Relaxed structures: MnNiP

Films of MnNiP were cut with (001) or (100) faces. Each has the bulk's composition, and bare surfaces. Indices refer to the conventional cell of the ordered crystal (P4/nmm). The in-plane lattice was held at the bulk's, and all atoms relaxed.

MnNiP (P4/nmm), spin-polarized, relaxed in r2SCAN:
{"group": "P4/nmm", "origin": 2, "cell": {"a": 3.577, "c": 5.854}, "sites": [["Mn", "2c", 0.25, 0.25, 0.6593], ["Ni", "2a", 0.25, 0.75, 0], ["P", "2c", 0.25, 0.25, 0.2486]]}

MnNiP (P4/nmm), spin-polarized, relaxed in r2SCAN+rVV10:
{"group": "P4/nmm", "origin": 2, "cell": {"a": 3.554, "c": 5.842}, "sites": [["Mn", "2c", 0.25, 0.25, 0.6579], ["Ni", "2a", 0.25, 0.75, 0], ["P", "2c", 0.25, 0.25, 0.2494]]}

The (001) surface of MnNiP (P4/nmm), 11.6 Å film, spin-polarized, relaxed in r2SCAN:
12
Lattice="3.5764 0 0 0 3.5764 0 0 0 23.0562" pbc="T T F"
Mn 0 1.788 6.721
P 1.788 0 7.059
Ni 0 0 8.629
Ni 1.788 1.788 8.629
P 0 1.788 10.058
Mn 1.788 0 10.603
Mn 0 1.788 12.453
P 1.788 0 12.998
Ni 0 0 14.427
Ni 1.788 1.788 14.427
P 0 1.788 15.997
Mn 1.788 0 16.335

The (001) surface of MnNiP (P4/nmm), 11.6 Å film, spin-polarized, relaxed in PBEsol:
12
Lattice="3.3706 0 0 0 3.3706 0 0 0 23.0562" pbc="T T F"
Mn 0 1.685 6.64
P 1.685 0 6.981
Ni 0 0 8.628
Ni 1.685 1.685 8.628
P 0 1.685 10.111
Mn 1.685 0 10.753
Mn 0 1.685 12.303
P 1.685 0 12.945
Ni 0 0 14.429
Ni 1.685 1.685 14.429
P 0 1.685 16.075
Mn 1.685 0 16.416

The (001) surface of MnNiP (P4/nmm), 11.6 Å film, spin-polarized, relaxed in r2SCAN+rVV10:
12
Lattice="3.5541 0 0 0 3.5541 0 0 0 23.0562" pbc="T T F"
Mn 0 1.777 6.715
P 1.777 0 7.052
Ni 0 0 8.631
Ni 1.777 1.777 8.631
P 0 1.777 10.063
Mn 1.777 0 10.61
Mn 0 1.777 12.447
P 1.777 0 12.993
Ni 0 0 14.425
Ni 1.777 1.777 14.425
P 0 1.777 16.004
Mn 1.777 0 16.341

The (100) surface of MnNiP (P4/nmm), 8.4 Å film, spin-polarized, relaxed in r2SCAN:
15
Lattice="3.5764 0 0 0 5.8534 0 0 0 19.7416" pbc="T T F"
P 0 1.381 6.242
Ni 1.788 0.085 6.459
Mn 0 3.762 6.534
Ni 0 0.012 8.135
P 1.788 4.42 8.103
Mn 1.788 2.039 8.16
P 0 1.443 9.871
Mn 0 3.806 9.871
Ni 1.788 5.83 9.871
Ni 0 0.012 11.606
Mn 1.788 2.039 11.582
P 1.788 4.42 11.638
Mn 0 3.762 13.208
Ni 1.788 0.085 13.282
P 0 1.381 13.499

The (100) surface of MnNiP (P4/nmm), 8.4 Å film, spin-polarized, relaxed in PBEsol:
15
Lattice="3.3706 0 0 0 5.8037 0 0 0 19.7416" pbc="T T F"
Ni 1.685 0.04 6.435
P 0 1.445 6.422
Mn 0 3.627 6.816
Ni 0 0.036 8.162
Mn 1.685 2.101 8.213
P 1.685 4.363 8.165
P 0 1.479 9.871
Mn 0 3.702 9.871
Ni 1.685 5.78 9.871
Mn 1.685 2.101 11.528
Ni 0 0.036 11.579
P 1.685 4.363 11.576
Mn 0 3.627 12.925
Ni 1.685 0.04 13.306
P 0 1.445 13.319

The (100) surface of MnNiP (P4/nmm), 8.4 Å film, spin-polarized, relaxed in r2SCAN+rVV10:
15
Lattice="3.5541 0 0 0 5.8405 0 0 0 19.7416" pbc="T T F"
P 0 1.379 6.252
Ni 1.777 0.076 6.465
Mn 0 3.75 6.555
Ni 0 0.016 8.143
P 1.777 4.409 8.116
Mn 1.777 2.04 8.166
P 0 1.446 9.871
Mn 0 3.793 9.871
Ni 1.777 5.82 9.871
Ni 0 0.016 11.599
Mn 1.777 2.04 11.576
P 1.777 4.409 11.626
Mn 0 3.75 13.186
Ni 1.777 0.076 13.277
P 0 1.379 13.49
